Relaxed structures: Sr2Zn3Ga4Si

One point defect at a time was put into Sr2Zn3Ga4Si: Ga vacancy (site 3 of 3); Si interstitial. The perfect cell has 30 atoms. Its lattice was held, and the atoms relaxed.

A neutral Ga vacancy (site 3 of 3) in Sr2Zn3Ga4Si (P-4m2), 30-atom cell, relaxed in r2SCAN:
29
Lattice="4.3202 4.3202 0 8.6405 -4.3202 0 0 0 -10.7535" pbc="T T T"
Zn 4.32 0 -10.731
Si 6.48 2.16 -10.699
Ga 10.801 0 -9.355
Ga 2.125 0.041 -9.326
Ga 6.516 -0.041 -9.326
Sr 4.336 2.156 -8.145
Sr 8.625 2.164 -8.145
Sr 8.64 -2.16 -7.993
Zn 2.17 0.012 -6.799
Zn 6.471 -0.012 -6.799
Zn 10.801 0 -6.814
Ga 6.331 -2.17 -5.361
Ga 8.64 0.136 -5.375
Ga 2.31 2.17 -5.361
Ga 6.48 2.16 -5.359
Ga 4.321 4.184 -5.375
Ga 4.32 0 -5.349
Zn 8.64 -2.16 -4.273
Zn 4.262 -2.121 -3.834
Zn 4.378 2.121 -3.834
Sr 10.801 0 -2.68
Sr 2.185 0.045 -2.623
Sr 6.456 -0.045 -2.623
Ga 8.645 1.992 -1.322
Ga 4.316 2.328 -1.322
Zn 8.641 -3.948 -0.115
Zn 8.64 -0.372 -0.115
Si 6.573 -2.165 -0.032
Si 10.708 -2.155 -0.032

A neutral Ga vacancy (site 3 of 3) in Sr2Zn3Ga4Si (P-4m2), 30-atom cell, relaxed in PBEsol:
29
Lattice="4.2857 4.2857 0 8.5714 -4.2857 0 0 0 -10.6685" pbc="T T T"
Zn 4.286 0 -10.655
Si 6.429 2.143 -10.621
Ga 2.105 0.039 -9.254
Ga 6.466 -0.039 -9.254
Ga 10.714 0 -9.285
Sr 4.299 2.138 -8.08
Sr 8.558 2.148 -8.08
Sr 8.571 -2.143 -7.939
Zn 2.149 0.012 -6.755
Zn 6.422 -0.012 -6.755
Zn 10.714 0 -6.76
Ga 6.323 -2.147 -5.314
Ga 4.286 0 -5.316
Ga 8.567 0.093 -5.324
Ga 2.249 2.147 -5.314
Ga 6.429 2.143 -5.323
Ga 4.29 4.193 -5.324
Zn 8.571 -2.143 -4.09
Zn 4.239 -2.112 -3.814
Zn 4.332 2.112 -3.814
Sr 10.714 0 -2.657
Sr 2.175 0.033 -2.602
Sr 6.396 -0.033 -2.602
Ga 8.584 1.976 -1.316
Ga 4.273 2.31 -1.316
Zn 8.572 -3.897 -0.143
Zn 8.57 -0.388 -0.143
Si 6.54 -2.146 -0.046
Si 10.602 -2.14 -0.046

A neutral Ga vacancy (site 3 of 3) in Sr2Zn3Ga4Si (P-4m2), 30-atom cell, relaxed in r2SCAN+rVV10:
29
Lattice="4.298 4.298 0 8.5959 -4.298 0 0 0 -10.7098" pbc="T T T"
Zn 4.298 0 -10.688
Si 6.447 2.149 -10.657
Ga 2.112 0.04 -9.285
Ga 6.484 -0.04 -9.285
Ga 10.745 0 -9.317
Sr 4.313 2.144 -8.107
Sr 8.581 2.154 -8.107
Sr 8.596 -2.149 -7.963
Zn 2.158 0.012 -6.774
Zn 6.438 -0.012 -6.774
Zn 10.745 0 -6.788
Ga 8.595 0.125 -5.351
Ga 4.298 4.173 -5.351
Ga 6.308 -2.158 -5.338
Ga 4.298 0 -5.329
Ga 6.447 2.149 -5.34
Ga 2.288 2.158 -5.338
Zn 8.596 -2.149 -4.218
Zn 4.241 -2.111 -3.821
Zn 4.354 2.111 -3.821
Sr 10.745 0 -2.669
Sr 2.174 0.043 -2.615
Sr 6.422 -0.043 -2.615
Ga 8.601 1.984 -1.322
Ga 4.293 2.314 -1.322
Zn 8.598 -3.929 -0.121
Zn 8.594 -0.369 -0.121
Si 6.542 -2.153 -0.037
Si 10.65 -2.145 -0.037

A neutral Si interstitial in Sr2Zn3Ga4Si (P-4m2), 30-atom cell, relaxed in r2SCAN:
31
Lattice="4.3202 4.3202 0 8.6405 -4.3202 0 0 0 -10.7535" pbc="T T T"
Si 6.378 -2.238 -10.658
Zn 0.111 0.1 -10.702
Zn 4.375 0.098 -10.678
Zn 8.706 0.156 -10.72
Si 2.045 2 -10.744
Si 6.46 2.164 -10.714
Ga 10.878 -0.186 -9.423
Ga 6.62 0.008 -9.359
Ga 2.271 -0.074 -9.279
Sr 4.377 2.147 -8.144
Sr 8.504 -2.278 -8.024
Sr 4.519 -2.074 -7.925
Zn 10.736 -0.516 -7.044
Zn 6.582 0.4 -6.975
Zn 2.174 0.013 -6.818
Ga 6.598 -3.236 -5.355
Ga 8.647 0.008 -5.295
Ga 4.243 0.172 -5.316
Ga 4.431 4.198 -5.308
Ga 10.725 -2.221 -5.229
Ga 6.485 2.238 -5.247
Si 6.39 -1.02 -5.139
Zn 8.522 -2.173 -3.864
Zn 4.374 -2.093 -3.898
Zn 4.287 2.187 -3.824
Sr 2.131 0.052 -2.584
Sr 10.754 -0.047 -2.432
Sr 6.486 0.177 -2.402
Ga 4.318 -1.98 -1.385
Ga 8.494 -2.042 -1.346
Ga 4.258 2.281 -1.333

A neutral Si interstitial in Sr2Zn3Ga4Si (P-4m2), 30-atom cell, relaxed in PBEsol:
31
Lattice="4.2857 4.2857 0 8.5714 -4.2857 0 0 0 -10.6685" pbc="T T T"
Si 2.014 2.012 -10.658
Si 6.336 -2.2 -10.574
Zn 4.318 0.037 -10.586
Zn 0.119 0.07 -10.625
Zn 8.666 0.104 -10.641
Si 6.422 2.204 -10.633
Ga 10.808 -0.146 -9.341
Ga 6.568 0.038 -9.317
Ga 2.237 -0.04 -9.185
Sr 4.337 2.125 -8.106
Sr 8.45 -2.234 -7.974
Sr 4.485 -2.046 -7.871
Zn 10.686 -0.488 -6.976
Zn 6.536 0.392 -6.953
Zn 2.107 -0.001 -6.759
Ga 6.54 -3.133 -5.317
Ga 8.599 0.002 -5.278
Ga 4.144 0.18 -5.295
Ga 4.36 4.144 -5.27
Ga 2.09 2.083 -5.179
Ga 6.433 2.184 -5.186
Si 6.308 -0.914 -5.041
Zn 4.356 -2.079 -3.873
Zn 8.466 -2.153 -3.845
Zn 4.266 2.161 -3.767
Sr 2.115 0.029 -2.557
Sr 10.679 -0.059 -2.425
Sr 6.439 0.158 -2.318
Ga 8.434 -2.077 -1.358
Ga 4.293 -2.021 -1.39
Ga 4.214 2.206 -1.306

A neutral Si interstitial in Sr2Zn3Ga4Si (P-4m2), 30-atom cell, relaxed in r2SCAN+rVV10:
31
Lattice="4.298 4.298 0 8.5959 -4.298 0 0 0 -10.7098" pbc="T T T"
Zn 8.701 -4.189 -10.656
Zn 8.657 0.163 -10.678
Si 2.04 1.987 -10.7
Si 6.435 2.148 -10.67
Si 6.35 -2.229 -10.615
Zn 4.35 0.102 -10.636
Ga 10.813 -0.187 -9.381
Ga 6.581 0 -9.318
Ga 2.256 -0.079 -9.238
Sr 4.351 2.136 -8.111
Sr 8.454 -2.268 -7.982
Sr 4.495 -2.066 -7.891
Zn 10.677 -0.518 -7.014
Zn 6.543 0.404 -6.949
Zn 2.161 0.016 -6.793
Ga 6.564 -3.226 -5.327
Ga 8.602 0.006 -5.278
Ga 4.219 0.172 -5.297
Ga 4.41 4.17 -5.289
Ga 10.675 -2.21 -5.203
Ga 6.453 2.229 -5.224
Si 6.357 -1.017 -5.123
Zn 4.355 -2.084 -3.884
Zn 8.479 -2.164 -3.849
Zn 4.269 2.173 -3.803
Sr 2.12 0.053 -2.573
Sr 10.699 -0.045 -2.421
Sr 6.454 0.177 -2.396
Ga 4.299 -1.963 -1.387
Ga 8.454 -2.025 -1.347
Ga 4.241 2.277 -1.328
